Ga2B3N3Sb2 (Cm)

This crystal was modelled from Al2B3N3P2 (Cm; itself made from BN by substitution) by replacing Al by Ga, then replacing P by Sb.

We optimised the atoms and lattice with plane-wave PBE in VASP, keeping the symmetry. For comparison we relaxed it with the machine-learned potential PET-MAD-S 1.6.

Computing times, on virtual CPUs of a shared server
Method | k-points | One run
PBE (VASP) | 10×10×10 | 4.5 min on 4 CPUs
PET-MAD-S 1.6 | n/a | under 1 s on 1 CPU
One run is the wall time to compute the 10-atom cell from scratch, at fixed geometry with those k-points, plus any analysis of its bands, orbitals and charges, which differs between methods.

An atom moved by 1.0 Å as the cell relaxed, so its bonds may not be those that it was built with. The cell's proportions changed by 53% as it relaxed. A machine-learned potential finds that this structure, once disturbed, distorts and gains at least 189 meV per atom. The density of states is a broadened average over interpolated bands, and can be 20% or more from the value at the Fermi level itself.

The crystal is monoclinic (Cm). Its primitive cell in POSCAR format:
Ga2B3N3Sb2
1.0
0 -3.2165 0
-4.7611 1.6082 -0.8394
-2.434 1.6082 -9.2949
B N Ga Sb
3 3 2 2
Direct
0.9921 0.9928 0.9915
0.2523 0.6285 0.8761
0.4516 0.1789 0.7244
0.9279 0.7173 0.1385
0.1546 0.3103 0.999
0.4141 0.9411 0.8871
0.5084 0.7461 0.2707
0.7256 0.3086 0.1426
0.6727 0.6508 0.6946
0.9006 0.2755 0.5256

At 0 K, PET-MAD-S 1.6 finds it unstable, with imaginary vibration at the zone centre (down to 424i cm⁻¹). In PBE it is unstable against its elements.

Method | Formation energy (eV/atom) | Volume per atom (Å³) | Density of states at E_F (states/eV per atom)
PBE | 0.060 | 13.58 | 0.18
PET-MAD-S 1.6 | 0.017 | 13.68 | n/a

It has no band gap in PBE.